Relaxed structures: AgBiAsI

Films of AgBiAsI with (11-20) faces were cut to different thicknesses. Each has the bulk's composition, and bare surfaces. Indices refer to the conventional cell of the ordered crystal (P3m1). The in-plane lattice was held at the bulk's, and all atoms relaxed.

AgBiAsI (P3m1), relaxed in PBE (VASP):
{"group": "P3m1", "cell": {"a": 4.275, "c": 7.521}, "sites": [["Ag", "1a", 0, 0, 0.9757], ["As", "1b", "1/3", "2/3", 0.763], ["Bi", "1a", 0, 0, 0.5612], ["I", "1c", "2/3", "1/3", 0.2002]]}

The (11-20) surface of AgBiAsI (P3m1), 4.3 Å film, relaxed in PBE (VASP):
8
Lattice="7.521 0 0 0 7.4033 0 0 0 15.1373" pbc="T T F"
I 5.437 7.036 5.806
As 1.997 1.562 6.738
Bi 3.628 3.789 6.861
Ag 0.219 6.121 6.882
Bi 3.628 0.087 8.277
Ag 0.219 2.42 8.255
As 1.997 5.263 8.399
I 5.437 3.335 9.331

The (11-20) surface of AgBiAsI (P3m1), 6.4 Å film, relaxed in PBE (VASP):
12
Lattice="7.521 0 0 0 7.4033 0 0 0 17.2745" pbc="T T F"
I 6.372 5.958 6.303
As 1.675 1.47 6.417
Bi 3.34 3.613 6.731
Ag 0.274 3.614 6.925
Bi 2.953 0.322 8.637
I 5.734 2.37 8.637
As 1.873 5.08 8.637
Ag 7.485 7.338 8.637
Ag 0.274 3.614 10.349
Bi 3.34 3.613 10.544
As 1.675 1.47 10.857
I 6.372 5.958 10.972

The (11-20) surface of AgBiAsI (P3m1), 8.5 Å film, relaxed in PBE (VASP):
16
Lattice="7.521 0 0 0 7.4033 0 0 0 19.4118" pbc="T T F"
I 6.484 5.658 5.8
As 2.121 1.401 6.203
Ag 0.355 3.375 6.758
Bi 3.378 3.75 6.841
Ag 7.379 0.537 7.086
Bi 3.031 0.062 8.548
I 5.669 2.481 8.621
As 1.666 4.945 8.735
As 1.666 1.243 10.677
I 5.669 6.183 10.791
Bi 3.031 3.764 10.864
Ag 7.379 4.239 12.325
Bi 3.378 0.049 12.571
Ag 0.355 7.076 12.653
As 2.121 5.103 13.209
I 6.484 1.957 13.612
